Relaxed structures from a DFT study of Ge on Si's site in ZrSiO4 (I41/amd)

They can include metastable forms and reference structures, such as a clean host or a free molecule. Learned potentials proposed many of the starting structures, and made any amorphous part.

A periodic cell (GeO168Si41Zr42, charge -1, atomic moments summing to 0.7 μB), relaxed in r2SCAN:
252
Lattice="-13.2452 0 5.988 -6.6226 -13.2452 0 3.3113 3.3113 14.9701" pbc="T T T"
O -4.526 -8.277 0.318
Si -3.305 -4.964 0.748
O -6.619 -10.389 1.077
O -3.306 -6.184 1.821
O -3.3 -3.741 1.817
O -9.902 -12.796 1.857
Ge -6.822 -11.782 2.243
Si -6.617 -4.979 2.24
Zr -3.291 -1.639 2.245
O -1.203 -1.627 2.633
O -7.844 -8.303 2.693
O -5.404 -8.283 2.67
O -5.391 -1.653 2.67
O -12.042 -11.578 3.33
O -7.837 -4.964 3.314
O -5.396 -4.961 3.313
O -5.43 -11.577 3.409
O -7.952 -11.241 3.606
Zr -9.926 -4.97 3.734
Zr -3.308 -4.962 3.738
Si -6.613 -1.652 3.739
Zr -9.947 -11.57 3.82
Si -6.614 -8.274 3.754
O -9.9 -2.881 4.139
O -10.02 -9.473 4.193
O -3.313 -7.05 4.169
O -9.928 -7.045 4.179
O -3.295 -2.87 4.167
O -3.299 -0.434 4.184
O -13.248 -9.498 4.819
O -13.244 -7.065 4.815
O -6.626 -7.029 4.803
O -6.614 -2.871 4.811
O -6.617 -0.433 4.813
O -0.03 -0.42 4.815
O -6.556 -9.436 4.887
Zr -13.259 -11.589 5.243
Zr -13.238 -4.984 5.24
Zr -6.62 -4.959 5.235
Si -9.912 -1.67 5.221
Si -3.307 -1.656 5.247
Zr -6.651 -11.543 5.277
Si -9.951 -8.259 5.257
O -17.723 -11.518 5.591
O -15.321 -11.595 5.676
O -11.187 -11.589 5.702
O -11.146 -4.967 5.661
O -8.709 -4.957 5.664
O -4.527 -4.958 5.662
O -2.088 -4.96 5.662
O -8.745 -11.623 5.785
O -15.336 -8.278 6.312
O -11.162 -8.25 6.338
O -8.723 -8.281 6.322
O -4.517 -8.253 6.329
O -11.127 -1.741 6.285
O -4.532 -1.659 6.314
O -2.099 -1.657 6.331
O -8.698 -1.649 6.299
Si -16.565 -11.579 6.726
Zr -13.251 -8.285 6.747
Zr -6.618 -8.263 6.741
Si -9.928 -4.963 6.736
Si -3.308 -4.963 6.734
Zr -13.223 -1.667 6.661
Zr -6.621 -1.651 6.739
Si -9.985 -11.597 6.796
O -19.523 -12.915 6.874
O -13.23 -3.769 7.147
O -13.255 -10.369 7.174
O -6.641 -10.354 7.191
O -13.246 -6.201 7.167
O -6.623 -6.176 7.159
O -6.622 -3.74 7.162
O -6.629 0.434 7.173
O -0.01 0.433 7.181
O -16.571 -10.367 7.808
O -9.931 -6.183 7.811
O -3.303 -6.183 7.805
O -9.92 -3.749 7.814
O -3.313 -3.747 7.81
O -9.968 0.436 7.785
O -9.99 -10.368 7.854
O -3.383 0.431 7.865
Si -13.271 -11.59 8.246
Zr -16.567 -8.283 8.234
Zr -3.31 -8.279 8.229
Si -13.239 -4.973 8.23
Si -6.621 -4.959 8.233
Zr -3.316 -1.658 8.248
Zr -9.944 -1.65 8.22
Si -0.02 1.657 8.242
Zr -9.938 -8.275 8.251
O -14.472 -8.276 8.664
O -12.03 -8.275 8.672
O -7.846 -8.268 8.665
O -5.404 -8.268 8.662
O -12.012 -1.659 8.655
O -7.849 -1.656 8.657
O -5.408 -1.663 8.664
O -1.224 -1.657 8.662
O -14.492 -11.591 9.31
O -12.053 -11.587 9.326
O -14.46 -4.965 9.303
O -12.022 -4.969 9.306
O -7.838 -4.966 9.308
O -5.4 -4.966 9.302
O -1.24 1.652 9.315
O 1.206 1.656 9.301
Zr -16.631 -11.587 9.735
Si -13.253 -8.274 9.737
Si -6.624 -8.276 9.734
Zr -9.928 -4.961 9.73
Zr -3.307 -4.97 9.722
Si -6.632 -1.658 9.731
Si -0.001 -1.657 9.727
Si -13.242 -1.629 9.714
Zr -3.335 1.655 9.761
O -3.307 -7.063 10.14
O -9.936 -0.436 10.148
O -16.561 -9.489 10.16
O -9.93 -9.494 10.176
O -9.929 -7.054 10.164
O -9.931 -2.877 10.156
O -3.312 -2.878 10.156
O -3.314 -0.441 10.176
O -13.249 -9.491 10.811
O -6.627 -9.5 10.799
O -13.248 -7.051 10.806
O -6.626 -7.057 10.807
O -13.255 -2.859 10.786
O -6.63 -2.879 10.803
O -6.629 -0.441 10.806
O -0.007 -0.44 10.802
Zr -13.271 -11.59 11.223
Si -16.555 -8.27 11.229
Si -9.926 -8.271 11.24
Si -3.314 -8.285 11.211
Zr -13.242 -4.953 11.222
Zr -6.617 -4.971 11.229
Si -9.936 -1.652 11.221
Si -3.311 -1.665 11.237
Zr -0.009 1.653 11.219
O -4.525 -4.959 11.639
O -2.087 -4.956 11.637
O -17.785 -11.582 11.683
O -15.342 -11.592 11.656
O -11.151 -4.965 11.651
O -8.71 -4.969 11.653
O -2.1 1.649 11.662
O -4.543 1.652 11.664
O -15.33 -8.274 12.298
O -11.147 -8.271 12.308
O -8.706 -8.273 12.313
O -4.537 -8.274 12.272
O -11.157 -1.65 12.294
O -8.718 -1.656 12.298
O -4.533 -1.668 12.305
O -2.09 -1.669 12.306
Zr -13.24 -8.274 12.726
Zr -6.606 -8.284 12.735
Si -9.931 -4.97 12.723
Si -3.305 -4.962 12.714
Zr -6.624 -1.66 12.723
Zr 0.002 -1.656 12.723
Zr -13.252 -1.637 12.714
Si -3.319 1.648 12.733
Si -9.933 1.657 12.727
O -13.242 -10.37 13.148
O -6.624 -10.378 13.131
O -13.239 -6.179 13.146
O -6.62 -3.754 13.147
O -13.241 -3.739 13.14
O -6.623 0.432 13.147
O -0.003 0.432 13.149
O -6.615 -6.19 13.155
O -16.548 -10.37 13.8
O -9.934 -10.374 13.803
O -9.929 -6.188 13.797
O -3.3 -6.19 13.76
O -9.933 -3.749 13.792
O -3.309 -3.75 13.791
O -9.927 0.435 13.8
O -3.312 0.428 13.803
Zr -9.92 -8.281 14.229
Zr -3.27 -8.301 14.181
Si -13.24 -4.958 14.214
Si -6.619 -4.969 14.226
Zr -9.937 -1.661 14.217
Zr -3.309 -1.677 14.232
Si -6.617 1.653 14.216
Si 0.001 1.657 14.214
O -14.459 -8.277 14.641
O -12.019 -8.279 14.645
O -5.388 -8.309 14.643
O -12.027 -1.658 14.643
O -7.842 -1.671 14.642
O -5.404 -1.664 14.643
O -1.214 -1.652 14.648
O -7.826 -8.291 14.664
O -14.46 -4.959 15.284
O -12.021 -4.961 15.288
O -7.843 -4.965 15.292
O -5.403 -4.967 15.299
O -7.837 1.653 15.284
O -5.397 1.651 15.289
O -1.213 1.668 15.293
O 1.224 1.666 15.277
Si -13.24 -8.28 15.714
Si -6.595 -8.278 15.735
Zr -9.929 -4.97 15.717
Zr -3.312 -5.033 15.711
Si -6.622 -1.668 15.714
Zr -9.938 1.643 15.699
Zr -3.303 1.65 15.72
O -16.561 -9.508 16.133
O -9.93 -9.499 16.148
O -9.935 -7.061 16.143
O -9.934 -2.886 16.136
O -3.308 -2.888 16.143
O -9.93 -0.455 16.129
O -3.306 -0.442 16.143
O -13.24 -9.502 16.781
O -13.24 -7.057 16.781
O -6.624 -7.047 16.793
O -13.242 -2.876 16.788
O -6.619 -2.883 16.792
O -6.621 -0.443 16.778
Si -9.935 -8.278 17.22
Zr -13.241 -4.966 17.209
Zr -6.617 -4.98 17.228
Si -9.931 -1.668 17.209
Zr -6.618 1.651 17.2
O -11.15 -4.969 17.637
O -8.717 -4.961 17.636
O -11.161 1.587 17.591
O -8.712 1.605 17.6
O -4.52 1.657 17.634
O -15.326 -8.282 18.252
O -11.163 -8.28 18.283
O -11.152 -1.67 18.28
O -8.71 -1.67 18.28
Zr -13.241 -8.272 18.705
Si -9.932 -4.972 18.712
Si -9.942 1.606 18.657
O -13.222 -6.172 19.118
O -13.242 -3.742 19.136
O -6.627 2.868 19.127
O -9.932 0.403 19.75
O -9.968 2.847 19.666
Si -13.242 -4.965 20.206
O -12.02 -1.659 20.632

A periodic cell (GeO64Si15Zr16, charge -2), relaxed in r2SCAN:
96
Lattice="6.6226 -6.6226 5.988 6.6226 6.6226 5.988 -6.6226 -6.6226 5.988" pbc="T T T"
O 1.221 -1.67 2.672
O -1.222 -1.59 2.669
Si 0.001 -1.649 3.736
Zr 3.138 1.656 3.747
O 3.302 -2.859 4.155
O 3.322 -0.439 4.171
O -0.001 -2.888 4.796
O 0.002 -0.472 4.841
Si 3.31 -1.656 5.238
Zr 0.09 -4.967 5.264
O 4.531 -4.966 5.474
O -4.47 -4.967 5.6
O -2.049 -4.967 5.69
O 2.183 -4.967 5.7
O 4.548 1.656 5.688
O 2.11 1.656 5.757
O 4.529 -1.693 6.308
O 2.09 -1.631 6.304
Si -3.303 -4.967 6.732
Zr 6.635 -1.69 6.708
Zr 0.001 -1.648 6.72
Zr 6.636 5.001 6.71
Si 3.496 -4.967 6.799
Si 3.353 1.655 6.769
O 6.733 -6.236 7.028
O 6.731 -3.697 7.027
O 0.019 -6.185 7.163
O 0.019 -3.748 7.163
O 6.615 0.431 7.18
O 6.616 2.881 7.18
O -3.336 -6.197 7.785
O 3.146 -6.223 7.835
Ge 5.693 -4.967 7.838
O -3.337 -3.738 7.785
O 3.147 -3.711 7.836
O 3.369 0.429 7.832
O 3.369 2.882 7.831
Zr -3.324 -8.266 8.235
Zr 3.3 -8.255 8.239
Si -0.025 -4.966 8.244
Zr 3.299 -1.679 8.236
Si 6.635 1.656 8.241
O -1.227 -8.252 8.64
O 1.215 -8.267 8.643
O -1.227 -1.681 8.639
O 1.216 -1.665 8.644
O 5.401 -1.72 8.657
O 7.843 -1.641 8.658
O -1.254 -4.967 9.288
O 1.17 -4.967 9.345
O 5.426 1.655 9.325
O 7.852 1.655 9.321
O 7.849 -4.968 9.455
O 5.317 -4.967 9.58
Si -0.007 -8.259 9.703
Si -0.007 -1.674 9.703
Si 6.624 -1.662 9.724
Zr 3.366 1.656 9.741
Zr 9.947 1.656 9.733
Zr 3.241 -4.966 9.826
O 9.924 -0.451 10.144
O 3.328 -9.493 10.159
O 3.287 -7.06 10.181
O 3.287 -2.872 10.179
O 9.944 -2.872 10.158
O 3.329 -0.441 10.159
O 0.011 -9.497 10.729
O 0.01 -0.437 10.73
O -0.01 -7.059 10.796
O -0.01 -2.874 10.795
O 6.625 -2.84 10.828
O 6.622 -0.423 10.784
Zr 0.082 -11.589 11.144
Si 3.316 -8.283 11.236
Zr -0.054 -4.966 11.222
Zr 6.674 -4.968 11.163
Si 3.316 -1.651 11.236
Si 9.932 -1.655 11.225
O 2.057 -4.967 11.69
O 4.511 -4.967 11.74
O 2.095 -8.27 12.295
O 4.533 -8.285 12.301
O 2.094 -1.664 12.294
O 8.714 -1.68 12.293
O 4.534 -1.649 12.301
O 11.15 -1.617 12.297
Zr 6.623 -1.662 12.707
Si 3.286 -4.967 12.764
O 6.658 -6.205 13.142
O 6.658 -3.727 13.142
O 3.272 -6.199 13.815
O 3.272 -3.736 13.816
Zr 3.3 -8.291 14.225
Si 6.654 -4.967 14.176
O 5.43 -4.966 15.225
O 7.886 -4.967 15.246

A periodic cell (GeO64Si15Zr16), relaxed in HSE06:
96
Lattice="6.6226 -6.6226 5.988 6.6226 6.6226 5.988 -6.6226 -6.6226 5.988" pbc="T T T"
O -1.214 -1.64 2.666
O 1.215 -1.639 2.665
Si 0.001 -1.652 3.743
Zr 3.332 1.657 3.763
O 3.311 -2.87 4.164
O 3.321 -0.438 4.166
O 0 -2.873 4.813
O -0.001 -0.444 4.83
Zr 0.001 -4.969 5.242
Si 3.313 -1.655 5.239
O -4.524 -4.968 5.651
O -2.094 -4.967 5.665
O 2.095 -4.968 5.666
O 4.525 -4.967 5.652
O 2.106 1.655 5.696
O 4.537 1.655 5.67
O 2.098 -1.655 6.315
O 4.528 -1.648 6.314
Si -3.315 -4.968 6.737
Si 3.316 -4.968 6.737
Zr 0.002 -1.664 6.732
Zr 6.622 -1.638 6.718
Zr 6.622 4.946 6.715
Si 3.326 1.655 6.755
O 6.622 -6.224 7.055
O 6.625 -3.711 7.056
O 0 -6.182 7.151
O 0 -3.753 7.15
O 6.623 0.442 7.162
O 6.624 2.869 7.164
O -3.326 -6.182 7.814
O 3.328 -6.182 7.814
O -3.328 -3.753 7.814
O 3.328 -3.752 7.814
O 3.329 0.437 7.826
O 3.33 2.873 7.827
Zr -3.313 -8.275 8.235
Zr 3.314 -8.276 8.23
Si 0 -4.967 8.227
Ge 6.623 -4.967 8.235
Zr 3.315 -1.66 8.235
Si 6.623 1.655 8.24
O -1.217 -8.261 8.641
O 1.218 -8.261 8.642
O -1.218 -1.674 8.642
O 1.218 -1.674 8.642
O 5.408 -1.672 8.654
O 7.838 -1.671 8.653
O -1.213 -4.967 9.304
O 1.213 -4.967 9.305
O 5.41 1.655 9.317
O 7.837 1.655 9.317
O 5.365 -4.968 9.413
O 7.881 -4.971 9.412
Si 0 -8.265 9.714
Zr 3.291 -4.966 9.749
Si 0 -1.67 9.713
Si 6.623 -1.661 9.73
Zr 3.318 1.655 9.736
Zr 9.928 1.655 9.74
O 3.312 -9.492 10.152
O 3.304 -7.062 10.153
O 3.303 -2.874 10.154
O 9.943 -2.874 10.154
O 3.311 -0.442 10.153
O 9.936 -0.442 10.153
O 0 -9.485 10.772
O 0 -7.054 10.799
O 0.001 -2.882 10.798
O 6.623 -2.87 10.816
O 0.001 -0.449 10.771
O 6.622 -0.44 10.801
Zr 0 -11.589 11.184
Si 3.31 -8.277 11.228
Zr 0 -4.967 11.228
Si 3.31 -1.657 11.228
Si 9.936 -1.657 11.228
Zr 6.625 -4.965 11.27
O 2.086 -4.968 11.657
O 4.518 -4.968 11.684
O 2.095 -8.269 12.302
O 4.525 -8.278 12.304
O 2.095 -1.664 12.303
O 4.525 -1.657 12.304
O 8.72 -1.656 12.303
O 11.152 -1.665 12.301
Si 3.298 -4.968 12.742
Zr 6.624 -1.649 12.718
O 6.623 -6.188 13.154
O 6.623 -3.747 13.154
O 3.294 -6.185 13.814
O 3.293 -3.75 13.815
Zr 3.307 -8.283 14.225
Si 6.623 -4.967 14.221
O 5.403 -4.967 15.288
O 7.843 -4.967 15.289

A periodic cell (GeO64Si15Zr16, charge -1, net moment 1 μB), relaxed in HSE06:
96
Lattice="6.6226 -6.6226 5.988 6.6226 6.6226 5.988 -6.6226 -6.6226 5.988" pbc="T T T"
O -1.196 -1.628 2.624
O 1.235 -1.661 2.67
Si 0.004 -1.635 3.721
Zr 3.246 1.646 3.744
O 3.327 -2.881 4.175
O 3.319 -0.447 4.152
O -0.008 -2.859 4.798
O -0.033 -0.429 4.809
Zr 0.013 -4.961 5.235
Si 3.317 -1.656 5.235
O -4.467 -4.899 5.588
O -2.067 -4.969 5.669
O 2.114 -4.983 5.672
O 4.543 -5.006 5.661
O 4.522 1.643 5.657
O 2.093 1.651 5.692
O 4.525 -1.655 6.318
O 2.092 -1.643 6.295
Si -3.308 -4.965 6.722
Si 3.338 -4.969 6.749
Zr -0.005 -1.657 6.706
Zr 6.618 -1.73 6.728
Si 3.318 1.651 6.743
Zr 6.645 4.949 6.661
O 6.95 -6.293 6.868
O 0.006 -6.181 7.149
O 0.005 -3.757 7.139
O 6.62 -3.782 7.066
O 6.629 2.842 7.148
O 6.617 0.406 7.169
O -3.342 -6.194 7.782
O 3.348 -6.169 7.846
O -3.334 -3.762 7.81
O 3.31 -3.737 7.798
O 3.328 0.436 7.819
O 3.331 2.876 7.809
Zr -3.315 -8.286 8.229
Zr 3.33 -8.265 8.228
Ge 6.445 -5.158 8.23
Si -0.016 -4.966 8.229
Zr 3.31 -1.665 8.23
Si 6.63 1.633 8.228
O -1.214 -8.271 8.64
O 1.227 -8.264 8.65
O -1.231 -1.726 8.608
O 1.21 -1.693 8.609
O 7.834 -1.688 8.649
O 5.402 -1.69 8.675
O -1.242 -4.979 9.288
O 1.193 -4.968 9.31
O 5.415 1.656 9.309
O 7.839 1.652 9.319
O 7.818 -4.97 9.394
O 5.303 -4.651 9.586
Si 0.002 -8.278 9.716
Si -0.012 -1.709 9.674
Si 6.629 -1.659 9.736
Zr 3.332 1.665 9.721
Zr 3.301 -4.95 9.795
Zr 9.939 1.644 9.752
O 3.343 -9.478 10.127
O 3.259 -2.853 10.143
O 9.936 -0.456 10.144
O 3.317 -7.057 10.159
O 9.925 -2.881 10.157
O 3.31 -0.431 10.158
O -0.035 -0.473 10.687
O 0.005 -9.503 10.767
O -0.007 -7.074 10.802
O 0 -2.905 10.775
O 6.627 -0.419 10.788
O 6.691 -2.818 10.87
Zr 0.044 -11.621 11.188
Si 3.311 -8.279 11.221
Zr -0.024 -4.998 11.223
Si 3.318 -1.654 11.223
Si 9.94 -1.662 11.225
Zr 6.598 -4.928 11.258
O 2.069 -4.974 11.671
O 4.501 -5 11.758
O 2.092 -8.295 12.29
O 4.517 -8.283 12.301
O 2.119 -1.718 12.302
O 4.541 -1.661 12.29
O 11.161 -1.656 12.288
O 8.739 -1.63 12.317
Zr 6.637 -1.641 12.726
Si 3.265 -4.984 12.772
O 6.617 -6.2 13.155
O 6.625 -3.745 13.163
O 3.251 -6.204 13.836
O 3.278 -3.763 13.839
Zr 3.299 -8.298 14.217
Si 6.619 -4.977 14.217
O 5.396 -4.975 15.278
O 7.851 -4.975 15.272

A periodic cell (GeO64Si15Zr16, charge -2), relaxed in HSE06:
96
Lattice="6.6226 -6.6226 5.988 6.6226 6.6226 5.988 -6.6226 -6.6226 5.988" pbc="T T T"
O 0.552 0.301 0.726
O -1.204 -1.702 2.615
O 1.236 -1.634 2.67
Si -0.007 -1.619 3.709
Zr 3.193 1.646 3.741
O 3.32 -0.449 4.148
O 3.326 -2.878 4.18
O 0.009 -2.846 4.793
O -0.064 -0.426 4.812
Zr 0.024 -4.949 5.233
Si 3.317 -1.652 5.237
O -4.424 -4.804 5.558
O -2.044 -4.965 5.678
O 2.124 -4.977 5.678
O 4.547 -5.03 5.658
O 4.521 1.643 5.66
O 2.089 1.651 5.704
O 4.523 -1.656 6.321
O 2.091 -1.631 6.295
Zr 6.658 4.99 6.632
Si -3.3 -4.956 6.716
Zr 6.613 -1.804 6.737
Zr -0.013 -1.65 6.695
Si 3.32 1.652 6.744
Si 3.352 -4.97 6.757
O 0.017 -3.756 7.136
O 6.598 -3.818 7.064
O 6.645 2.839 7.136
O 0.017 -6.176 7.155
O 6.618 0.396 7.174
O -3.337 -6.201 7.759
O -3.336 -3.764 7.816
O 3.32 -3.727 7.792
O 3.333 0.436 7.823
O 3.325 2.879 7.808
O 3.316 -6.163 7.861
Zr -3.319 -8.287 8.223
Zr 3.341 -8.253 8.232
Ge 6.331 -5.343 8.238
Si -0.014 -4.959 8.239
Zr 3.304 -1.664 8.234
Si 6.638 1.633 8.219
O -1.215 -8.27 8.64
O -1.246 -1.767 8.582
O 1.2 -1.689 8.6
O 7.828 -1.702 8.648
O 1.227 -8.263 8.652
O 5.391 -1.685 8.695
O -1.249 -4.977 9.287
O 1.192 -4.954 9.319
O 5.421 1.669 9.304
O 7.843 1.66 9.32
O 7.809 -4.973 9.408
Si 0.002 -8.275 9.719
O 5.273 -4.5 9.683
Si -0.034 -1.73 9.652
Si 6.63 -1.654 9.742
Zr 3.342 1.682 9.718
Zr 3.338 -4.931 9.822
Zr 9.95 1.641 9.761
O 3.349 -9.463 10.114
O 3.222 -2.829 10.133
O 9.927 -0.461 10.142
O 3.329 -7.049 10.164
O 9.922 -2.881 10.166
O 3.296 -0.412 10.178
O -0.126 -0.483 10.633
O 0.008 -9.505 10.762
O -0.011 -7.074 10.8
O 0.003 -2.904 10.773
O 6.633 -0.401 10.781
O 6.742 -2.788 10.896
Zr 0.076 -11.64 11.208
Si 3.306 -8.275 11.218
Zr -0.026 -5.005 11.227
Zr 6.58 -4.902 11.236
Si 9.94 -1.659 11.229
Si 3.321 -1.65 11.226
O 2.069 -4.971 11.678
O 4.497 -5.039 11.809
O 2.088 -8.3 12.287
O 4.509 -8.291 12.299
O 2.137 -1.777 12.31
O 4.555 -1.663 12.279
O 8.747 -1.617 12.328
O 11.162 -1.637 12.289
Zr 6.646 -1.634 12.732
Si 3.248 -4.993 12.793
O 6.615 -6.207 13.162
O 6.628 -3.74 13.168
O 3.225 -6.216 13.853
O 3.276 -3.768 13.855
Zr 3.287 -8.307 14.215
Si 6.616 -4.98 14.217
O 5.387 -4.968 15.267
O 7.855 -4.984 15.267

A periodic cell (GeO64Si15Zr16, charge +1, net moment 1 μB), relaxed in HSE06:
96
Lattice="6.6226 -6.6226 5.988 6.6226 6.6226 5.988 -6.6226 -6.6226 5.988" pbc="T T T"
O -1.207 -1.628 2.649
O 1.207 -1.625 2.649
Si 0 -1.639 3.742
Zr 3.35 1.652 3.768
O 3.326 -2.884 4.17
O 3.318 -0.448 4.165
O 0.002 -2.869 4.8
O 0 -0.434 4.828
Zr 0.001 -4.961 5.245
Si 3.314 -1.662 5.242
O -4.569 -5.018 5.703
O -2.115 -4.963 5.657
O 2.119 -4.963 5.657
O 4.575 -5.019 5.707
O 4.544 1.65 5.668
O 2.108 1.653 5.695
O 2.098 -1.662 6.318
O 4.532 -1.649 6.314
Si -3.316 -4.977 6.748
Si 3.319 -4.977 6.75
Zr 0.001 -1.662 6.732
Zr 6.623 -1.61 6.712
Zr 6.623 4.848 6.709
Si 3.329 1.652 6.752
O 6.625 -3.694 7.024
O 0.001 -6.175 7.14
O 6.621 -6.203 7.107
O 0.001 -3.75 7.144
O 6.623 0.437 7.162
O 6.624 2.846 7.163
O -3.314 -6.189 7.824
O 3.315 -6.189 7.825
O -3.33 -3.758 7.818
O 3.331 -3.758 7.818
O 3.333 0.438 7.829
O 3.344 2.87 7.825
Zr -3.302 -8.278 8.236
Zr 3.304 -8.278 8.237
Si 0.001 -4.964 8.22
Zr 3.312 -1.665 8.234
Si 6.624 1.635 8.248
Ge 6.622 -4.828 8.286
O -1.216 -8.254 8.631
O 1.217 -8.254 8.631
O -1.215 -1.663 8.647
O 1.216 -1.663 8.648
O 5.41 -1.677 8.651
O 7.837 -1.676 8.651
O -1.209 -4.968 9.301
O 1.21 -4.968 9.302
O 5.41 1.649 9.319
O 7.837 1.648 9.319
O 5.354 -4.958 9.413
O 7.892 -4.961 9.412
Si 0.001 -8.255 9.7
Si 0.001 -1.654 9.722
Si 6.624 -1.656 9.731
Zr 3.329 1.645 9.729
Zr 9.918 1.644 9.729
Zr 3.274 -4.97 9.757
O 3.298 -9.506 10.158
O 3.307 -7.07 10.154
O 3.291 -2.875 10.157
O 9.955 -2.875 10.156
O 3.311 -0.441 10.151
O 9.937 -0.441 10.151
O 0.001 -9.478 10.753
O 0.001 -7.051 10.792
O 0 -2.886 10.797
O 6.624 -2.874 10.809
O 0.001 -0.446 10.801
O 6.623 -0.436 10.802
Zr 0.003 -11.551 11.134
Si 3.311 -8.285 11.23
Zr 0 -4.983 11.211
Si 3.305 -1.656 11.227
Si 9.941 -1.657 11.226
Zr 6.623 -4.97 11.287
O 2.08 -4.973 11.656
O 4.516 -4.969 11.684
O 2.092 -8.272 12.301
O 4.526 -8.285 12.306
O 4.519 -1.661 12.304
O 8.728 -1.661 12.304
O 11.164 -1.65 12.302
O 2.083 -1.649 12.302
Si 3.294 -4.97 12.74
Zr 6.623 -1.643 12.706
O 6.623 -3.743 13.149
O 6.623 -6.182 13.154
O 3.292 -6.184 13.817
O 3.28 -3.752 13.813
Zr 3.313 -8.287 14.222
Si 6.623 -4.96 14.214
O 5.405 -4.956 15.288
O 7.842 -4.956 15.287

A periodic cell (GeO64Si15Zr16, charge +2), relaxed in HSE06:
96
Lattice="6.6226 -6.6226 5.988 6.6226 6.6226 5.988 -6.6226 -6.6226 5.988" pbc="T T T"
O -1.239 -1.753 2.702
O 1.185 -1.612 2.66
Si -0.013 -1.657 3.767
Zr 3.456 1.645 3.806
O 3.296 -2.873 4.137
O 3.312 -0.44 4.183
O 0.021 -2.876 4.837
O -0.004 -0.436 4.846
Zr 0.006 -4.961 5.241
Si 3.299 -1.67 5.239
O 4.529 -4.975 5.626
O 2.091 -4.948 5.641
O -2.163 -4.96 5.652
O 2.161 1.638 5.739
O 4.598 1.653 5.695
O -4.688 -5.073 5.85
O 2.095 -1.673 6.339
O 4.529 -1.655 6.295
Si 3.311 -4.98 6.709
Zr 6.612 -1.519 6.672
Si -3.343 -4.995 6.765
Zr 0 -1.663 6.766
Si 3.388 1.643 6.782
Zr 6.587 4.888 6.793
O 6.607 -3.603 6.949
O -0.006 -6.163 7.133
O 0.003 -3.738 7.153
O 6.661 0.486 7.153
O 6.644 2.879 7.165
O 6.158 -6.103 7.661
O 3.228 -6.205 7.776
O -3.391 -3.766 7.832
O 3.354 -3.782 7.814
O 3.368 2.857 7.85
O -3.272 -6.19 7.858
O 3.374 0.43 7.852
Zr -3.315 -8.286 8.224
Zr 3.289 -8.301 8.231
Si 0.017 -4.954 8.21
Ge 7.016 -4.61 8.207
Zr 3.305 -1.664 8.239
Si 6.639 1.67 8.253
O -1.223 -8.221 8.61
O 1.204 -8.222 8.611
O 7.824 -1.742 8.636
O 5.401 -1.621 8.617
O -1.211 -1.602 8.687
O 1.209 -1.608 8.701
O 5.497 -5.406 8.837
O 1.231 -4.951 9.295
O -1.164 -4.932 9.312
O 5.428 1.653 9.328
O 7.853 1.661 9.311
O 7.99 -4.943 9.515
Si -0.01 -8.203 9.678
Zr 3.242 -5.004 9.668
Si 6.599 -1.682 9.708
Zr 3.344 1.637 9.736
Zr 9.926 1.654 9.697
Si -0.006 -1.585 9.786
O 3.326 -7.082 10.126
O 3.312 -2.893 10.133
O 9.906 -0.441 10.14
O 3.243 -9.525 10.179
O 9.993 -2.879 10.158
O 3.286 -0.446 10.167
O -0.014 -9.432 10.719
O 6.531 -2.987 10.681
O 0 -6.996 10.769
O -0.002 -2.835 10.836
O 6.633 -0.486 10.805
O -0.028 -0.392 10.926
Zr -0.046 -11.482 11.095
Si 3.306 -8.288 11.229
Zr 0.052 -4.92 11.223
Si 3.287 -1.678 11.226
Si 9.93 -1.659 11.224
Zr 6.729 -5.005 11.352
O 4.579 -4.992 11.526
O 2.136 -4.972 11.614
O 4.526 -8.309 12.31
O 2.087 -8.227 12.297
O 2.072 -1.657 12.319
O 4.517 -1.673 12.286
O 8.695 -1.716 12.275
O 11.135 -1.642 12.326
Si 3.384 -4.974 12.665
Zr 6.605 -1.631 12.703
O 6.658 -3.739 13.133
O 6.661 -6.169 13.17
O 3.364 -6.179 13.763
O 3.36 -3.76 13.751
Zr 3.32 -8.273 14.221
Si 6.657 -4.94 14.22
O 5.422 -4.935 15.265
O 7.855 -4.942 15.313
